Y2Sc6Sb3As5 (Imm2)

Y2Sc6Sb3As5 was derived from YSc3Sb4 (Cmmm) by replacing 62.5% of the Sb by As in an ordered pattern.

Method
We optimised the atoms and lattice with plane-wave r2SCAN in VASP, keeping the symmetry. For comparison we relaxed it with PBEsol (VASP) and the machine-learned potential SevenNet-l3i5.

Computing times, on virtual CPUs of a shared Intel Xeon server
Method | k-points | One run
r2SCAN (VASP) | 5×5×5 | 4.4 min on 8 CPUs
PBEsol (VASP) | 5×5×5 | 3.2 min on 8 CPUs
TM (VASP) | 5×5×5 | 4.4 min on 6 CPUs
HSE06 (VASP) | 3×3×3 | 22 min on 16 CPUs
SevenNet-l3i5 | n/a | 1.1 s on 1 CPU
One run is the wall time to compute the 16-atom cell from scratch, at fixed geometry with those k-points, plus any analysis of its bands, orbitals and charges, which differs between methods.

Structure
The crystal is orthorhombic, Imm2 (No. 44), with a = 8.135 Å, b = 11.414 Å, c = 8.128 Å. Its sites are Sc 4c (0.241, 0, 0.757), 4d (0, 0.2444, 0.998), 4d (0, 1/4, 0.500); Y 4c (0.245, 0, 0.244); Sb 2b (0, 1/2, 0.013), 2a (0, 0, 0.510), 2b (0, 1/2, 0.488); As 2a (0, 0, 0.992), 8e (0.250, 0.2546, 0.250). Y has 3 As at 2.86 to 2.91 and 3 Sb at 2.94 to 3.01 Å.

Properties
Formation energy (eV/atom): r2SCAN gives −1.413, PBEsol gives −1.223, SevenNet-l3i5 gives −1.194
Volume per atom (Å³): r2SCAN gives 23.58, PBEsol gives 22.67, SevenNet-l3i5 gives 23.69
Bulk modulus (GPa): SevenNet-l3i5 gives 71

It has no band gap in r2SCAN.

Stability
At 0 K, SevenNet-l3i5 finds no imaginary vibration at the zone centre. Its r2SCAN energy of mixing from YSc3Sb4 and YSc3As4 in the Cmmm structure is +62 meV/atom.